Relaxed structures: MgGaAlO4

In MgGaAlO4, one Al atom in 8 (6-fold site) was replaced by Zn or Pb. All runs used one cell of 56 atoms, in which the atoms and the lattice relaxed.

MgGaAlO4 (Cm), relaxed in HSE06:
{"group": "Cm", "cell": {"a": 10.02, "b": 5.8, "c": 5.798, "beta": 125.33}, "sites": [["Al", "2a", 0.3787, 0, 0.139], ["Al", "2a", 0.4965, 0.5, 0.5036], ["Ga", "4b", 0.2533, 0.2554, 0.5031], ["Mg", "2a", 0.1215, 0.5, 0.8641], ["Mg", "2a", 0.4989, 0.5, 0.9964], ["O", "2a", 0.2435, 0, 0.7426], ["O", "2a", 0.2499, 0, 0.2649], ["O", "2a", 0.2547, 0.5, 0.7263], ["O", "2a", 0.2633, 0.5, 0.276], ["O", "4b", 0.0045, 0.2397, 0.2672], ["O", "4b", 0.4887, 0.2732, 0.7232]]}

MgGaAlO4 (Cm), relaxed in PBEsol:
{"group": "Cm", "cell": {"a": 10.051, "b": 5.817, "c": 5.816, "beta": 125.36}, "sites": [["Al", "2a", 0.0032, 0, 0.51], ["Al", "2a", 0.1209, 0.5, 0.3813], ["Ga", "4b", 0.2466, 0.2446, 0.9964], ["Mg", "2a", 0.001, 0, 0.9987], ["Mg", "2a", 0.3788, 0, 0.6217], ["O", "2a", 0.2367, 0, 0.749], ["O", "2a", 0.2454, 0, 0.2174], ["O", "2a", 0.2504, 0.5, 0.7653], ["O", "2a", 0.2568, 0.5, 0.2561], ["O", "4b", 0.0111, 0.2268, 0.7458], ["O", "4b", 0.4956, 0.261, 0.2581]]}

MgGaAlO4 (Cm), relaxed in r2SCAN+rVV10:
{"group": "Cm", "cell": {"a": 10.006, "b": 5.791, "c": 5.789, "beta": 125.35}, "sites": [["Al", "2a", 0.3787, 0, 0.1385], ["Al", "2a", 0.4968, 0.5, 0.5035], ["Ga", "4b", 0.2532, 0.2551, 0.503], ["Mg", "2a", 0.1215, 0.5, 0.8648], ["Mg", "2a", 0.499, 0.5, 0.9967], ["O", "2a", 0.2432, 0, 0.742], ["O", "2a", 0.2498, 0, 0.2644], ["O", "2a", 0.2546, 0.5, 0.727], ["O", "2a", 0.2633, 0.5, 0.2758], ["O", "4b", 0.0044, 0.2394, 0.2668], ["O", "4b", 0.489, 0.273, 0.7238]]}

Zn substituting for Al (6-fold site) in MgGaAlO4 (Cm), 1 in 8, spin-polarized, relaxed in HSE06:
56
Lattice="3.3464 5.806 -4.7332 3.3464 -5.806 -4.7332 -3.3801 0 -9.4903" pbc="T T T"
O 2.572 -1.354 -17.684
O 2.572 1.354 -17.684
Zn 1.661 0 -16.548
O 3.439 0 -15.471
Al 1.656 -2.93 -14.866
Al 1.656 2.93 -14.866
Mg 3.334 0 -13.546
O 1.686 -2.912 -12.992
O 1.686 2.912 -12.992
O -0.848 -1.317 -12.909
O 1.513 0 -12.941
O -0.848 1.317 -12.909
Ga 0.784 -1.425 -11.879
Al -1.657 0 -11.871
Ga 0.784 1.425 -11.879
Ga 0.839 -4.404 -11.829
Ga 0.839 4.404 -11.829
O 2.49 -1.516 -10.766
O -0.073 0 -10.8
O 2.49 1.516 -10.766
O 0.023 -2.906 -10.738
O 5.054 0 -10.712
O 0.023 2.906 -10.738
Al 3.312 0 -10.154
Mg 1.649 -2.903 -9.461
Mg -3.356 0 -9.485
Mg 1.649 2.903 -9.461
Mg 0 0 -8.845
O 3.224 0 -8.323
O 0.852 -4.222 -8.157
O 3.201 -2.904 -8.184
O 0.826 -1.6 -8.168
O -1.809 0 -8.206
O 0.826 1.6 -8.168
O 3.201 2.904 -8.184
O 0.852 4.222 -8.157
Ga 2.474 -4.323 -7.117
Al 0.034 -2.911 -7.122
Ga 2.462 -1.474 -7.146
Ga 2.462 1.474 -7.146
Al 0.034 2.911 -7.122
Ga 2.474 4.323 -7.117
O 1.611 -2.908 -6.05
O 1.611 2.908 -6.05
O -0.815 -1.521 -6.002
O 4.142 -1.463 -5.961
O 1.713 0 -5.992
O -0.815 1.521 -6.002
O 4.142 1.463 -5.961
Al -0.001 0 -5.393
Mg 3.339 0 -4.723
Mg 1.645 -2.877 -4.106
Mg 1.645 2.877 -4.106
O 0.033 0 -3.517
O 0.848 -1.382 -1.271
O 0.848 1.382 -1.271

Zn substituting for Al (6-fold site) in MgGaAlO4 (Cm), 1 in 8, spin-polarized, relaxed in PBEsol:
56
Lattice="3.3534 5.8255 -4.7444 3.3534 -5.8255 -4.7444 -3.3891 0 -9.5141" pbc="T T T"
O 2.57 -1.369 -17.718
O 2.57 1.369 -17.718
Zn 1.666 0 -16.606
O 3.433 0 -15.508
Al 1.658 -2.942 -14.903
Al 1.658 2.942 -14.903
Mg 3.343 0 -13.578
O 1.696 -2.918 -13.023
O 1.517 0 -12.973
O 1.696 2.918 -13.023
O -0.851 -1.32 -12.942
O -0.851 1.32 -12.942
Ga 0.824 -4.417 -11.866
Ga 0.786 -1.43 -11.905
Al -1.668 0 -11.898
Ga 0.786 1.43 -11.905
Ga 0.824 4.417 -11.866
O 0.024 -2.911 -10.758
O 2.496 -1.524 -10.789
O -0.076 0 -10.823
O 2.496 1.524 -10.789
O 0.024 2.911 -10.758
O 5.065 0 -10.736
Al 3.318 0 -10.179
Mg 1.653 -2.915 -9.487
Mg -3.381 0 -9.498
Mg 1.653 2.915 -9.487
Mg 0 0 -8.865
O 3.242 0 -8.337
O 0.852 -4.236 -8.179
O 3.212 -2.914 -8.207
O 0.829 -1.604 -8.192
O -1.814 0 -8.23
O 0.829 1.604 -8.192
O 3.212 2.914 -8.207
O 0.852 4.236 -8.179
Ga 2.468 -1.478 -7.166
Ga 2.468 1.478 -7.166
Ga 2.48 -4.337 -7.135
Al 0.028 -2.918 -7.141
Al 0.028 2.918 -7.141
Ga 2.48 4.337 -7.135
O 1.615 -2.915 -6.063
O 1.615 2.915 -6.063
O -0.821 -1.529 -6.019
O 4.148 -1.463 -5.972
O 1.719 0 -6.005
O -0.821 1.529 -6.019
O 4.148 1.463 -5.972
Al -0.007 0 -5.412
Mg 3.349 0 -4.738
Mg 1.659 -2.892 -4.113
Mg 1.659 2.892 -4.113
O 0.037 0 -3.525
O 0.849 -1.383 -1.272
O 0.849 1.383 -1.272

Zn substituting for Al (6-fold site) in MgGaAlO4 (Cm), 1 in 8, spin-polarized, relaxed in r2SCAN:
56
Lattice="3.3462 5.8092 -4.7338 3.3462 -5.8092 -4.7338 -3.3814 0 -9.4927" pbc="T T T"
O 2.565 -1.363 -17.68
O 2.565 1.363 -17.68
Zn 1.662 0 -16.564
O 3.429 0 -15.474
Al 1.656 -2.933 -14.867
Al 1.656 2.933 -14.867
Mg 3.335 0 -13.55
O 1.689 -2.911 -12.994
O 1.689 2.911 -12.994
O -0.849 -1.317 -12.913
O 1.514 0 -12.945
O -0.849 1.317 -12.913
Ga 0.785 -1.426 -11.879
Al -1.662 0 -11.871
Ga 0.785 1.426 -11.879
Ga 0.827 -4.404 -11.837
Ga 0.827 4.404 -11.837
O 2.49 -1.518 -10.766
O -0.075 0 -10.801
O 2.49 1.518 -10.766
O 0.022 -2.904 -10.736
O 5.053 0 -10.712
O 0.022 2.904 -10.736
Al 3.311 0 -10.154
Mg 1.649 -2.906 -9.465
Mg -3.37 0 -9.48
Mg 1.649 2.906 -9.465
Mg -0.001 0 -8.848
O 3.231 0 -8.321
O 0.851 -4.224 -8.16
O 3.205 -2.905 -8.188
O 0.827 -1.6 -8.173
O -1.81 0 -8.211
O 0.827 1.6 -8.173
O 3.205 2.905 -8.188
O 0.851 4.224 -8.16
Ga 2.475 -4.326 -7.118
Al 0.03 -2.91 -7.125
Ga 2.463 -1.473 -7.15
Ga 2.463 1.473 -7.15
Al 0.03 2.91 -7.125
Ga 2.475 4.326 -7.118
O 1.612 -2.907 -6.051
O 1.612 2.907 -6.051
O -0.819 -1.523 -6.005
O 4.142 -1.459 -5.961
O 1.713 0 -5.992
O -0.819 1.523 -6.005
O 4.142 1.459 -5.961
Al -0.005 0 -5.396
Mg 3.341 0 -4.726
Mg 1.652 -2.882 -4.106
Mg 1.652 2.882 -4.106
O 0.035 0 -3.517
O 0.847 -1.382 -1.269
O 0.847 1.382 -1.269

Zn substituting for Al (6-fold site) in MgGaAlO4 (Cm), 1 in 8, spin-polarized, relaxed in r2SCAN+rVV10:
56
Lattice="3.3392 5.7972 -4.7233 3.3392 -5.7972 -4.7233 -3.3753 0 -9.4722" pbc="T T T"
O 2.557 -1.36 -17.642
O 2.557 1.36 -17.642
Zn 1.656 0 -16.53
O 3.42 0 -15.439
Al 1.652 -2.926 -14.833
Al 1.652 2.926 -14.833
Mg 3.328 0 -13.521
O 1.685 -2.905 -12.965
O 1.685 2.905 -12.965
O -0.848 -1.316 -12.886
O 1.511 0 -12.918
O -0.848 1.316 -12.886
Ga 0.783 -1.424 -11.853
Ga 0.783 1.424 -11.853
Ga 0.824 -4.394 -11.811
Al -1.661 0 -11.846
Ga 0.824 4.394 -11.811
O -0.075 0 -10.777
O 0.022 -2.899 -10.712
O 2.483 -1.515 -10.742
O 5.043 0 -10.687
O 2.483 1.515 -10.742
O 0.022 2.899 -10.712
Al 3.304 0 -10.131
Mg -3.364 0 -9.46
Mg 1.646 -2.9 -9.444
Mg 1.646 2.9 -9.444
Mg -0.001 0 -8.83
O 3.226 0 -8.301
O 3.199 -2.899 -8.172
O 0.824 -1.595 -8.156
O -1.807 0 -8.195
O 0.824 1.595 -8.156
O 3.199 2.899 -8.172
O 0.849 -4.217 -8.144
O 0.849 4.217 -8.144
Ga 2.47 -4.317 -7.102
Al 0.029 -2.904 -7.109
Ga 2.458 -1.47 -7.133
Ga 2.458 1.47 -7.133
Al 0.029 2.904 -7.109
Ga 2.47 4.317 -7.102
O 1.609 -2.901 -6.037
O -0.818 -1.52 -5.992
O 1.71 0 -5.977
O -0.818 1.52 -5.992
O 1.609 2.901 -6.037
O 4.133 -1.456 -5.948
O 4.133 1.456 -5.948
Al -0.005 0 -5.383
Mg 3.334 0 -4.716
Mg 1.649 -2.876 -4.098
Mg 1.649 2.876 -4.098
O 0.035 0 -3.508
O 0.845 -1.379 -1.265
O 0.845 1.379 -1.265

Pb substituting for Al (6-fold site) in MgGaAlO4 (Cm), 1 in 8, spin-polarized, relaxed in HSE06:
56
Lattice="3.3788 5.8622 -4.7732 3.3788 -5.8622 -4.7732 -3.3709 0 -9.541" pbc="T T T"
O 3.602 0 -15.59
Al 1.704 -3.023 -14.928
Al 1.704 3.023 -14.928
Mg 3.399 0 -13.64
O -0.595 -4.386 -13.13
O 1.785 -2.931 -13.053
O 1.785 2.931 -13.053
O -0.595 4.386 -13.13
O -0.831 -1.311 -12.958
O 1.555 0 -13.033
O -0.831 1.311 -12.958
Ga 0.952 -4.417 -11.958
Ga 0.809 -1.436 -11.952
Ga 0.809 1.436 -11.952
Ga 0.952 4.417 -11.958
Al -1.628 0 -11.922
O 2.52 -1.532 -10.869
O -0.017 0 -10.858
O 2.52 1.532 -10.869
O 0.04 -2.932 -10.8
O 5.103 0 -10.791
O 0.04 2.932 -10.8
Al 3.331 0 -10.291
Mg -3.289 0 -9.561
Mg 1.691 -2.935 -9.528
Mg 1.691 2.935 -9.528
Mg 0.087 0 -8.895
O 3.103 0 -8.474
O -1.734 0 -8.258
O 0.9 -4.277 -8.221
O 3.256 -2.913 -8.223
O 0.838 -1.649 -8.218
O 0.838 1.649 -8.218
O 3.256 2.913 -8.223
O 0.9 4.277 -8.221
Ga 2.518 -4.371 -7.171
Al 0.046 -2.979 -7.186
Ga 2.426 -1.539 -7.156
Pb 5.051 0 -7.181
Ga 2.426 1.539 -7.156
Al 0.046 2.979 -7.186
Ga 2.518 4.371 -7.171
O 1.594 -2.972 -6.102
O 1.594 2.972 -6.102
O -0.794 -1.544 -6.032
O 1.721 0 -6.043
O -0.794 1.544 -6.032
O 4.041 -1.628 -5.853
O 4.041 1.628 -5.853
Al -0.01 0 -5.425
Mg 3.321 0 -4.717
Mg 1.693 -2.875 -4.151
Mg 1.693 2.875 -4.151
O 0.03 0 -3.547
O 0.872 -1.361 -1.302
O 0.872 1.361 -1.302

Pb substituting for Al (6-fold site) in MgGaAlO4 (Cm), 1 in 8, spin-polarized, relaxed in PBEsol:
56
Lattice="3.3903 5.8788 -4.788 3.3903 -5.8788 -4.788 -3.3776 0 -9.5673" pbc="T T T"
O 3.629 0 -15.63
Al 1.713 -3.032 -14.972
Al 1.713 3.032 -14.972
Mg 3.413 0 -13.677
O -0.584 -4.39 -13.177
O -0.584 4.39 -13.177
O 1.797 -2.935 -13.091
O 1.566 0 -13.071
O 1.797 2.935 -13.091
O -0.831 -1.315 -12.998
O -0.831 1.315 -12.998
Ga 0.957 -4.43 -11.993
Ga 0.814 -1.441 -11.987
Al -1.633 0 -11.959
Ga 0.814 1.441 -11.987
Ga 0.957 4.43 -11.993
O 2.531 -1.54 -10.897
O -0.017 0 -10.888
O 2.531 1.54 -10.897
O 0.044 -2.942 -10.829
O 5.124 0 -10.818
O 0.044 2.942 -10.829
Al 3.344 0 -10.326
Mg 1.698 -2.943 -9.557
Mg -3.297 0 -9.588
Mg 1.698 2.943 -9.557
Mg 0.094 0 -8.922
O 3.107 0 -8.497
O -1.734 0 -8.283
O 0.905 -4.289 -8.246
O 3.27 -2.92 -8.249
O 0.841 -1.654 -8.245
O 0.841 1.654 -8.245
O 3.27 2.92 -8.249
O 0.905 4.289 -8.246
Ga 2.528 -4.383 -7.192
Al 0.046 -2.987 -7.205
Ga 2.435 -1.542 -7.178
Pb 5.065 0 -7.206
Ga 2.435 1.542 -7.178
Al 0.046 2.987 -7.205
Ga 2.528 4.383 -7.192
O 1.6 -2.981 -6.117
O 1.728 0 -6.058
O 1.6 2.981 -6.117
O -0.791 -1.555 -6.048
O -0.791 1.555 -6.048
O 4.049 -1.627 -5.865
O 4.049 1.627 -5.865
Al -0.011 0 -5.443
Mg 3.333 0 -4.733
Mg 1.699 -2.882 -4.163
Mg 1.699 2.882 -4.163
O 0.037 0 -3.556
O 0.875 -1.364 -1.307
O 0.875 1.364 -1.307

Pb substituting for Al (6-fold site) in MgGaAlO4 (Cm), 1 in 8, spin-polarized, relaxed in r2SCAN:
56
Lattice="3.3831 5.8642 -4.7766 3.3831 -5.8642 -4.7766 -3.3719 0 -9.5456" pbc="T T T"
O 3.62 0 -15.596
Al 1.708 -3.024 -14.935
Al 1.708 3.024 -14.935
Mg 3.406 0 -13.649
O -0.584 -4.38 -13.145
O 1.791 -2.93 -13.06
O 1.791 2.93 -13.06
O -0.584 4.38 -13.145
O -0.83 -1.311 -12.966
O 1.561 0 -13.044
O -0.83 1.311 -12.966
Ga 0.957 -4.418 -11.965
Ga 0.812 -1.438 -11.96
Ga 0.812 1.438 -11.96
Ga 0.957 4.418 -11.965
Al -1.629 0 -11.929
O 2.524 -1.533 -10.874
O -0.014 0 -10.864
O 2.524 1.533 -10.874
O 0.041 -2.934 -10.804
O 5.109 0 -10.793
O 0.041 2.934 -10.804
Al 3.335 0 -10.297
Mg -3.29 0 -9.567
Mg 1.694 -2.936 -9.535
Mg 1.694 2.936 -9.535
Mg 0.092 0 -8.902
O 3.096 0 -8.479
O -1.731 0 -8.264
O 0.903 -4.279 -8.227
O 3.263 -2.913 -8.23
O 0.839 -1.65 -8.225
O 0.839 1.65 -8.225
O 3.263 2.913 -8.23
O 0.903 4.279 -8.227
Ga 2.523 -4.373 -7.175
Al 0.046 -2.981 -7.19
Ga 2.429 -1.538 -7.161
Pb 5.056 0 -7.187
Ga 2.429 1.538 -7.161
Al 0.046 2.981 -7.19
Ga 2.523 4.373 -7.175
O 1.596 -2.973 -6.106
O 1.596 2.973 -6.106
O -0.791 -1.547 -6.034
O 1.722 0 -6.044
O -0.791 1.547 -6.034
O 4.039 -1.63 -5.851
O 4.039 1.63 -5.851
Al -0.011 0 -5.427
Mg 3.325 0 -4.722
Mg 1.696 -2.875 -4.155
Mg 1.696 2.875 -4.155
O 0.033 0 -3.547
O 0.874 -1.361 -1.302
O 0.874 1.361 -1.302

Pb substituting for Al (6-fold site) in MgGaAlO4 (Cm), 1 in 8, spin-polarized, relaxed in r2SCAN+rVV10:
56
Lattice="3.3762 5.852 -4.7657 3.3762 -5.852 -4.7657 -3.3652 0 -9.5238" pbc="T T T"
O 3.614 0 -15.559
Al 1.704 -3.017 -14.899
Al 1.704 3.017 -14.899
Mg 3.398 0 -13.619
O -0.583 -4.369 -13.117
O -0.583 4.369 -13.117
O 1.787 -2.922 -13.03
O 1.558 0 -13.016
O 1.787 2.922 -13.03
O -0.829 -1.31 -12.938
O -0.829 1.31 -12.938
Ga 0.955 -4.408 -11.936
Ga 0.811 -1.436 -11.933
Al -1.627 0 -11.902
Ga 0.811 1.436 -11.933
Ga 0.955 4.408 -11.936
O 0.041 -2.93 -10.779
O 2.518 -1.53 -10.848
O -0.015 0 -10.839
O 5.1 0 -10.765
O 2.518 1.53 -10.848
O 0.041 2.93 -10.779
Al 3.329 0 -10.272
Mg 1.691 -2.93 -9.513
Mg -3.284 0 -9.545
Mg 1.691 2.93 -9.513
Mg 0.093 0 -8.884
O 3.086 0 -8.457
O 0.902 -4.272 -8.209
O 3.258 -2.906 -8.212
O 0.836 -1.646 -8.208
O -1.726 0 -8.247
O 0.836 1.646 -8.208
O 3.258 2.906 -8.212
O 0.902 4.272 -8.209
Ga 2.52 -4.364 -7.157
Al 0.045 -2.975 -7.172
Pb 5.045 0 -7.17
Al 0.045 2.975 -7.172
Ga 2.52 4.364 -7.157
Ga 2.424 -1.533 -7.145
Ga 2.424 1.533 -7.145
O 1.593 -2.968 -6.091
O 1.593 2.968 -6.091
O -0.789 -1.545 -6.019
O 1.718 0 -6.029
O -0.789 1.545 -6.019
O 4.028 -1.626 -5.836
O 4.028 1.626 -5.836
Al -0.011 0 -5.413
Mg 3.318 0 -4.712
Mg 1.692 -2.869 -4.147
Mg 1.692 2.869 -4.147
O 0.033 0 -3.537
O 0.872 -1.359 -1.299
O 0.872 1.359 -1.299
